Relaxed structures: ZrTa2W3C6

A uniaxial stress strained ZrTa2W3C6 along [010]. Positive strain is tensile. Indices refer to the conventional cell of the ordered crystal (Cm). On the hexagonal axes of the simpler crystal in which Zr and W aren't told apart, [010] is of the type <11-20>. The atoms and the rest of the lattice relaxed, so that the only stress is the imposed one.

ZrTa2W3C6 (Cm), -1.6% uniaxial strain along [010], relaxed in PBE (VASP):
{"group": "Cm", "cell": {"a": 16.494, "b": 3.096, "c": 5.501, "beta": 109.11}, "sites": [["C", "2a", 0.0748, 0, 0.4207], ["C", "2a", 0.0845, 0.5, 0.9132], ["C", "2a", 0.2513, 0.5, 0.7572], ["C", "2a", 0.2527, 0, 0.2456], ["C", "2a", 0.4146, 0.5, 0.5751], ["C", "2a", 0.4216, 0, 0.084], ["Ta", "2a", 0.3314, 0, 0.6564], ["Ta", "2a", 0.3373, 0.5, 0.1637], ["W", "2a", 0.002, 0.5, 0.5318], ["W", "2a", 0.1721, 0, 0.8448], ["W", "2a", 0.496, 0.5, 0.9758], ["Zr", "2a", 0.1618, 0.5, 0.3316]]}

ZrTa2W3C6 (Cm), -0.8% uniaxial strain along [010], relaxed in PBE (VASP):
{"group": "Cm", "cell": {"a": 16.44, "b": 3.121, "c": 5.489, "beta": 109.01}, "sites": [["C", "2a", 0.0749, 0, 0.4208], ["C", "2a", 0.0844, 0.5, 0.9129], ["C", "2a", 0.2512, 0.5, 0.7578], ["C", "2a", 0.2527, 0, 0.2456], ["C", "2a", 0.4147, 0.5, 0.5757], ["C", "2a", 0.4216, 0, 0.0837], ["Ta", "2a", 0.3313, 0, 0.6562], ["Ta", "2a", 0.3377, 0.5, 0.1651], ["W", "2a", 0.0018, 0.5, 0.5304], ["W", "2a", 0.1718, 0, 0.8449], ["W", "2a", 0.4961, 0.5, 0.9753], ["Zr", "2a", 0.1618, 0.5, 0.3316]]}

ZrTa2W3C6 (Cm), +0.8% uniaxial strain along [010], relaxed in PBE (VASP):
{"group": "Cm", "cell": {"a": 16.327, "b": 3.171, "c": 5.468, "beta": 108.89}, "sites": [["C", "2a", 0.0751, 0, 0.4201], ["C", "2a", 0.0841, 0.5, 0.9123], ["C", "2a", 0.2511, 0.5, 0.7584], ["C", "2a", 0.2527, 0, 0.2457], ["C", "2a", 0.415, 0.5, 0.5773], ["C", "2a", 0.4217, 0, 0.0839], ["Ta", "2a", 0.3317, 0, 0.6571], ["Ta", "2a", 0.3379, 0.5, 0.1668], ["W", "2a", 0.0015, 0.5, 0.5273], ["W", "2a", 0.1706, 0, 0.8441], ["W", "2a", 0.4966, 0.5, 0.9754], ["Zr", "2a", 0.162, 0.5, 0.3315]]}

ZrTa2W3C6 (Cm), +1.6% uniaxial strain along [010], relaxed in PBE (VASP):
{"group": "Cm", "cell": {"a": 16.274, "b": 3.196, "c": 5.457, "beta": 108.8}, "sites": [["C", "2a", 0.0751, 0, 0.4198], ["C", "2a", 0.0841, 0.5, 0.9122], ["C", "2a", 0.251, 0.5, 0.7587], ["C", "2a", 0.2527, 0, 0.2458], ["C", "2a", 0.4151, 0.5, 0.5777], ["C", "2a", 0.4217, 0, 0.0839], ["Ta", "2a", 0.3321, 0, 0.6574], ["Ta", "2a", 0.3378, 0.5, 0.1671], ["W", "2a", 0.0011, 0.5, 0.5259], ["W", "2a", 0.1699, 0, 0.8444], ["W", "2a", 0.4972, 0.5, 0.9749], ["Zr", "2a", 0.1622, 0.5, 0.3322]]}

ZrTa2W3C6 (Cm), +1.6% uniaxial strain along [010], other dimensions held, relaxed in PBE (VASP):
{"group": "Cm", "cell": {"a": 16.382, "b": 3.196, "c": 5.479, "beta": 108.96}, "sites": [["C", "2a", 0.0751, 0, 0.4207], ["C", "2a", 0.084, 0.5, 0.9118], ["C", "2a", 0.2511, 0.5, 0.7586], ["C", "2a", 0.2527, 0, 0.2455], ["C", "2a", 0.4151, 0.5, 0.5779], ["C", "2a", 0.4215, 0, 0.0834], ["Ta", "2a", 0.3315, 0, 0.6564], ["Ta", "2a", 0.3382, 0.5, 0.1674], ["W", "2a", 0.0015, 0.5, 0.5274], ["W", "2a", 0.171, 0, 0.8445], ["W", "2a", 0.4964, 0.5, 0.9755], ["Zr", "2a", 0.1617, 0.5, 0.331]]}
